Crystal record: MgZnAl4O8 (Amm2)

This crystal was modelled from MgAl2O4 (Cmcm) by replacing 50% of the Mg by Zn in an ordered pattern.

Method
We optimised the atoms and lattice with plane-wave PBEsol in VASP, keeping the symmetry. We then ran the hybrid HSE06 (VASP) on the result. For comparison we relaxed it with the machine-learned potential SevenNet-0+D3(BJ).

Computing times, on virtual CPUs of a shared Intel Xeon server
Method | k-points | One run
PBEsol (VASP) | 9×9×3 | 3.2 min on 1 CPU
r2SCAN (VASP) | 9×9×3 | 3.1 min on 6 CPUs
v2-sregTM (VASP) | 9×9×3 | 5.9 min on 2 CPUs
DD-PBE0 (VASP) | 5×5×2 | 8.6 min on 16 CPUs
HSE06 (VASP) | 5×5×2 | 7.6 min on 16 CPUs
HSE06+BSE (VASP) | 10×10×3 | 42 min on 16 CPUs
SevenNet-0+D3(BJ) | n/a | under 1 s on 1 CPU
One run is the wall time to compute the 14-atom cell from scratch, at fixed geometry with those k-points, plus any analysis of its bands, orbitals and charges, which differs between methods. One run of DD-PBE0 (VASP) leaves out the run for its permittivity. The time of a method with +BSE in its name includes its semilocal bands and screening, but not the run whose gap it borrows.

Properties
Property | Method and value
Band gap (eV) | PBEsol gives 4.01, HSE06 gives 5.99
Formation energy (eV/atom) | PBEsol gives −2.790, SevenNet-0+D3(BJ) gives −2.802
Volume per atom (Å³) | PBEsol gives 8.63, SevenNet-0+D3(BJ) gives 8.69
Mean static permittivity | PBEsol gives 14.9

In PBEsol the gap is indirect; the valence edge is mainly O p; the conduction edge is mainly O s and Zn s. Excitons were added by the Bethe-Salpeter equation (HSE06+BSE, in VASP), on PBEsol bands moved rigidly to the gap of HSE06. In tests, such excitons' binding energies lay up to 35% above those of published calculations. The ions are held still. In a polar crystal their screening weakens the real binding, at times severalfold if it is well under 1 eV. The equation's k-mesh and limited bands can put its refractive index 5% off, or 10% near the absorption edge. HSE06's gap is often 1 to 3 eV too narrow in a wide-gap crystal, and about 1 eV in a thin film, which puts the excitons too low by as much, and an index up to 15% too high. In HSE06+BSE, the lowest direct exciton's binding energy is 0.63 eV, the lowest bright exciton's energy is 5.55 eV and the mean refractive index at 589 nm is 1.85. The binding energy counts from the smallest direct gap, and that exciton is bright.

Experiment
A sample of this composition has been made, with a cell that fits Fd-3m (Takahashi et al., 2017).

Stability
At 0 K, PBEsol finds no imaginary vibration at the zone centre.

Structure
The crystal is orthorhombic (Amm2). Its primitive cell in fractional coordinates:
a, b, c = 4.805, 4.805, 9.437 Å; α, β, γ = 90°, 90°, 146.33°
O 0.0012 0.9988 0.997
O 0.0012 0.9988 0.503
O 0.5487 0.4513 0.25
O 0.4523 0.5477 0.75
O 0.7303 0.2697 0.611
O 0.2688 0.7312 0.3922
O 0.2688 0.7312 0.1078
O 0.7303 0.2697 0.889
Zn 0.8874 0.1126 0.25
Mg 0.1114 0.8886 0.75
Al 0.6338 0.3662 0.0714
Al 0.3661 0.6339 0.9257
Al 0.3661 0.6339 0.5743
Al 0.6338 0.3662 0.4286